Relaxed structures: C

Films of C with (001) faces were cut to different thicknesses. Hydrogen caps every broken bond. The in-plane lattice was held at the bulk's, and all atoms relaxed.

C (Ia-3), relaxed in rSCAN (GPAW):
{"group": "Ia-3", "cell": {"a": 4.458}, "sites": [["C", "16c", 0.1564, 0.1564, 0.1564]]}

The (001) surface of C (Ia-3), 4.5 Å film, hydrogen-capped, relaxed in r2SCAN (VASP):
24
Lattice="4.4725 0 0 0 4.4725 0 0 0 17.9816" pbc="T T F"
H 1.263 0.515 6.475
H 3.209 1.721 6.475
H 0.973 2.752 6.475
H 3.5 3.957 6.475
C 1.602 0.683 7.505
C 2.87 1.554 7.505
C 0.634 2.919 7.505
C 3.838 3.79 7.505
C 3.797 0.718 8.273
C 0.675 1.518 8.273
C 2.912 2.955 8.273
C 1.561 3.754 8.273
C 2.912 0.718 9.709
C 1.561 1.518 9.709
C 3.797 2.955 9.709
C 0.675 3.754 9.709
C 0.634 0.683 10.477
C 3.838 1.554 10.477
C 1.602 2.919 10.477
C 2.87 3.79 10.477
H 0.973 0.515 11.507
H 3.5 1.721 11.507
H 1.263 2.752 11.507
H 3.209 3.957 11.507

The (001) surface of C (Ia-3), 4.5 Å film, hydrogen-capped, relaxed in rSCAN (GPAW):
24
Lattice="4.4584 0 0 0 4.4584 0 0 0 17.9816" pbc="T T F"
H 1.258 0.514 6.479
H 3.2 1.715 6.479
H 0.971 2.743 6.479
H 3.488 3.945 6.479
C 1.597 0.681 7.508
C 2.861 1.549 7.508
C 0.632 2.91 7.508
C 3.826 3.778 7.508
C 3.785 0.716 8.273
C 0.673 1.513 8.273
C 2.902 2.946 8.273
C 1.556 3.742 8.273
C 2.902 0.716 9.709
C 1.556 1.513 9.709
C 3.785 2.946 9.709
C 0.673 3.742 9.709
C 0.632 0.681 10.474
C 3.826 1.549 10.474
C 1.597 2.91 10.474
C 2.861 3.778 10.474
H 0.971 0.514 11.503
H 3.488 1.715 11.503
H 1.258 2.743 11.503
H 3.2 3.945 11.503

The (001) surface of C (Ia-3), 6.7 Å film, hydrogen-capped, relaxed in r2SCAN (VASP):
32
Lattice="4.4725 0 0 0 4.4725 0 0 0 20.2076" pbc="T T F"
H 1.26 0.519 6.47
H 3.213 1.717 6.47
H 0.976 2.755 6.47
H 3.496 3.954 6.47
C 1.602 0.685 7.499
C 2.87 1.551 7.499
C 0.634 2.921 7.499
C 3.838 3.788 7.499
C 3.799 0.715 8.269
C 0.673 1.521 8.269
C 2.91 2.951 8.269
C 1.563 3.758 8.269
C 2.939 0.701 9.686
C 1.533 1.535 9.686
C 3.77 2.937 9.686
C 0.703 3.772 9.686
C 0.703 0.701 10.521
C 3.77 1.535 10.521
C 1.533 2.937 10.521
C 2.939 3.772 10.521
C 1.563 0.715 11.939
C 2.91 1.521 11.939
C 0.673 2.951 11.939
C 3.799 3.758 11.939
C 3.838 0.685 12.709
C 0.634 1.551 12.709
C 2.87 2.921 12.709
C 1.602 3.788 12.709
H 3.496 0.519 13.738
H 0.976 1.717 13.738
H 3.213 2.755 13.738
H 1.26 3.954 13.738

The (001) surface of C (Ia-3), 6.7 Å film, hydrogen-capped, relaxed in rSCAN (GPAW):
32
Lattice="4.4584 0 0 0 4.4584 0 0 0 20.2076" pbc="T T F"
H 1.255 0.517 6.476
H 3.203 1.712 6.476
H 0.974 2.746 6.476
H 3.484 3.941 6.476
C 1.597 0.683 7.504
C 2.862 1.546 7.504
C 0.632 2.912 7.504
C 3.826 3.776 7.504
C 3.787 0.713 8.271
C 0.671 1.516 8.271
C 2.9 2.942 8.271
C 1.558 3.746 8.271
C 2.93 0.699 9.687
C 1.529 1.53 9.687
C 3.758 2.928 9.687
C 0.7 3.759 9.687
C 0.7 0.699 10.52
C 3.758 1.53 10.52
C 1.529 2.928 10.52
C 2.93 3.759 10.52
C 1.558 0.713 11.936
C 2.9 1.516 11.936
C 0.671 2.942 11.936
C 3.787 3.746 11.936
C 3.826 0.683 12.704
C 0.632 1.546 12.704
C 2.862 2.912 12.704
C 1.597 3.776 12.704
H 3.484 0.517 13.732
H 0.974 1.712 13.732
H 3.203 2.746 13.732
H 1.255 3.941 13.732

The (001) surface of C (Ia-3), 8.9 Å film, hydrogen-capped, relaxed in r2SCAN (VASP):
40
Lattice="4.4725 0 0 0 4.4725 0 0 0 22.4336" pbc="T T F"
H 1.26 0.518 6.465
H 3.212 1.718 6.465
H 0.976 2.755 6.465
H 3.496 3.954 6.465
C 1.602 0.685 7.494
C 2.871 1.552 7.494
C 0.634 2.921 7.494
C 3.838 3.788 7.494
C 3.799 0.715 8.264
C 0.673 1.521 8.264
C 2.91 2.952 8.264
C 1.563 3.757 8.264
C 2.939 0.703 9.681
C 1.534 1.533 9.681
C 3.77 2.939 9.681
C 0.702 3.77 9.681
C 0.7 0.697 10.517
C 3.773 1.539 10.517
C 1.536 2.933 10.517
C 2.936 3.775 10.517
C 1.536 0.697 11.917
C 2.936 1.539 11.917
C 0.7 2.933 11.917
C 3.773 3.775 11.917
C 3.77 0.703 12.753
C 0.702 1.533 12.753
C 2.939 2.939 12.753
C 1.534 3.77 12.753
C 2.91 0.715 14.169
C 1.563 1.521 14.169
C 3.799 2.952 14.169
C 0.673 3.757 14.169
C 0.634 0.685 14.94
C 3.838 1.552 14.94
C 1.602 2.921 14.94
C 2.871 3.788 14.94
H 0.976 0.518 15.969
H 3.496 1.718 15.969
H 1.26 2.755 15.969
H 3.212 3.954 15.969
